Relaxed structures: Cs2O

In a sheet of Cs2O, every O atom was replaced by S or Se. Each began in the structure of Cs2O, and the atoms and the in-plane lattice relaxed within its symmetry.

A sheet of Cs2O, relaxed in PBEsol (VASP):
3
Lattice="4.1269 0 0 -2.0634 3.574 0 0 0 16.2692" pbc="T T F"
Cs 0 2.383 6.622
O 2.063 1.191 8.135
Cs 0 0 9.647

A sheet of Cs2O, relaxed in PBE (GPAW):
3
Lattice="4.2632 0 0 -2.1316 3.6921 0 0 0 16.2692" pbc="T T F"
Cs 0 2.461 6.616
O 2.132 1.231 8.135
Cs 0 0 9.653

A sheet of Cs2O, relaxed in LDA (CP2K):
3
Lattice="3.9809 0 0 -1.9904 3.4475 0 0 0 16.2692" pbc="T T F"
Cs 0 2.298 6.597
O 1.99 1.149 8.135
Cs 0 0 9.673

A sheet of Cs2S, relaxed in PBEsol (VASP):
3
Lattice="5.1654 0 0 -2.5827 4.4733 0 0 0 16.4858" pbc="T T F"
Cs 0 2.982 6.734
S 2.583 1.491 8.243
Cs 0 0 9.752

A sheet of Cs2S, relaxed in LDA (CP2K):
3
Lattice="4.979 0 0 -2.4895 4.312 0 0 0 16.4858" pbc="T T F"
Cs 0 2.875 6.641
S 2.49 1.437 8.243
Cs 0 0 9.845

A sheet of Cs2Se, relaxed in PBEsol (VASP):
3
Lattice="5.4061 0 0 -2.7031 4.6818 0 0 0 16.636" pbc="T T F"
Cs 0 3.121 6.8
Se 2.703 1.561 8.318
Cs 0 0 9.836

A sheet of Cs2Se, relaxed in PBE (GPAW):
3
Lattice="5.5244 0 0 -2.7622 4.7843 0 0 0 16.636" pbc="T T F"
Cs 0 3.19 6.781
Se 2.762 1.595 8.318
Cs 0 0 9.855

A sheet of Cs2Se, relaxed in r2SCAN (VASP):
3
Lattice="5.5344 0 0 -2.7672 4.7929 0 0 0 16.636" pbc="T T F"
Cs 0 3.195 6.803
Se 2.767 1.598 8.318
Cs 0 0 9.833

A sheet of Cs2Se, relaxed in LDA (CP2K):
3
Lattice="5.2356 0 0 -2.6178 4.5341 0 0 0 16.636" pbc="T T F"
Cs 0 3.023 6.72
Se 2.618 1.511 8.318
Cs 0 0 9.916
